Relaxed structures: Bi4Se3Te3

In Bi4Se3Te3, a fraction x of the Se atoms was replaced by S. Every composition used one cell of 20 atoms with 6 of these sites, and the atoms and the lattice relaxed.

Bi4Se3Te3 (Cm), relaxed in rev-vdW-DF2 (VASP):
{"group": "Cm", "cell": {"a": 7.434, "b": 4.291, "c": 20.078, "beta": 97.11}, "sites": [["Bi", "2a", 0.0029, 0.5, 0.5067], ["Bi", "2a", 0.3938, 0, 0.1828], ["Bi", "2a", 0.397, 0.5, 0.6946], ["Bi", "2a", 0.4991, 0.5, 0.9951], ["Se", "2a", 0.0899, 0.5, 0.7707], ["Se", "2a", 0.1969, 0.5, 0.0899], ["Se", "2a", 0.2003, 0, 0.601], ["Te", "2a", 0.0911, 0, 0.2731], ["Te", "2a", 0.3021, 0, 0.9054], ["Te", "2a", 0.3055, 0.5, 0.4164]]}

Bi4SeS2Te3 (Pm), relaxed in r2SCAN+D3(BJ) (VASP):
{"group": "Pm", "cell": {"a": 7.3, "b": 4.216, "c": 20.186, "beta": 96.98}, "sites": [["Bi", "1a", 0.0007, 0, 0.9999], ["Bi", "1a", 0.3914, 0, 0.1755], ["Bi", "1a", 0.4991, 0, 0.5095], ["Bi", "1a", 0.8961, 0, 0.695], ["Bi", "1b", 0.0099, 0.5, 0.5129], ["Bi", "1b", 0.396, 0.5, 0.6926], ["Bi", "1b", 0.5015, 0.5, 0.0012], ["Bi", "1b", 0.8917, 0.5, 0.1752], ["S", "1a", 0.2017, 0, 0.6043], ["S", "1a", 0.5856, 0, 0.7591], ["S", "1a", 0.6974, 0, 0.0892], ["S", "1b", 0.1958, 0.5, 0.089], ["Se", "1b", 0.0895, 0.5, 0.7701], ["Se", "1b", 0.7003, 0.5, 0.6017], ["Te", "1a", 0.0883, 0, 0.265], ["Te", "1a", 0.3065, 0, 0.9119], ["Te", "1a", 0.8102, 0, 0.4237], ["Te", "1b", 0.3046, 0.5, 0.4194], ["Te", "1b", 0.5888, 0.5, 0.2651], ["Te", "1b", 0.8021, 0.5, 0.9113]]}

Bi4SeS2Te3 (Pm), relaxed in SCAN+rVV10 (VASP):
{"group": "Pm", "cell": {"a": 7.292, "b": 4.212, "c": 20.09, "beta": 97.08}, "sites": [["Bi", "1a", 0.0032, 0, 0.9992], ["Bi", "1a", 0.3934, 0, 0.1758], ["Bi", "1a", 0.4958, 0, 0.5089], ["Bi", "1a", 0.8942, 0, 0.695], ["Bi", "1b", 0.0071, 0.5, 0.5131], ["Bi", "1b", 0.3941, 0.5, 0.6939], ["Bi", "1b", 0.5038, 0.5, 0.9999], ["Bi", "1b", 0.8936, 0.5, 0.1756], ["S", "1a", 0.1995, 0, 0.6052], ["S", "1a", 0.5858, 0, 0.7609], ["S", "1a", 0.7, 0, 0.0888], ["S", "1b", 0.1989, 0.5, 0.0886], ["Se", "1b", 0.0881, 0.5, 0.7717], ["Se", "1b", 0.6979, 0.5, 0.6018], ["Te", "1a", 0.0907, 0, 0.2661], ["Te", "1a", 0.3079, 0, 0.9101], ["Te", "1a", 0.8074, 0, 0.423], ["Te", "1b", 0.3005, 0.5, 0.4182], ["Te", "1b", 0.5912, 0.5, 0.2661], ["Te", "1b", 0.804, 0.5, 0.9098]]}

Bi4S3Te3 (Cm), relaxed in rev-vdW-DF2 (VASP):
{"group": "Cm", "cell": {"a": 7.303, "b": 4.216, "c": 19.721, "beta": 97.12}, "sites": [["Bi", "2a", 0.0003, 0, 0.9966], ["Bi", "2a", 0.0046, 0.5, 0.5141], ["Bi", "2a", 0.3922, 0, 0.1768], ["Bi", "2a", 0.397, 0.5, 0.695], ["S", "2a", 0.0875, 0.5, 0.7644], ["S", "2a", 0.1966, 0.5, 0.0883], ["S", "2a", 0.2013, 0, 0.6052], ["Te", "2a", 0.0904, 0, 0.2704], ["Te", "2a", 0.3023, 0, 0.9041], ["Te", "2a", 0.3063, 0.5, 0.4208]]}
